Relaxed structures: Sr2HfTiO6

In Sr2HfTiO6, every Ti atom was replaced by Zr or Sn. Each began in the structure of Sr2HfTiO6, and the atoms and the lattice relaxed within its symmetry.

Sr2HfZrO6 (I4/m), held on the lattice of Sr2HfTiO6, relaxed in PBEsol (VASP):
{"group": "I4/m", "cell": {"a": 5.6, "c": 8.042}, "sites": [["Hf", "2a", 0, 0, 0], ["O", "4e", 0, 0, 0.249], ["O", "8h", 0.1859, 0.3116, 0], ["Sr", "4d", 0, 0.5, 0.25], ["Zr", "2b", 0, 0, 0.5]]}
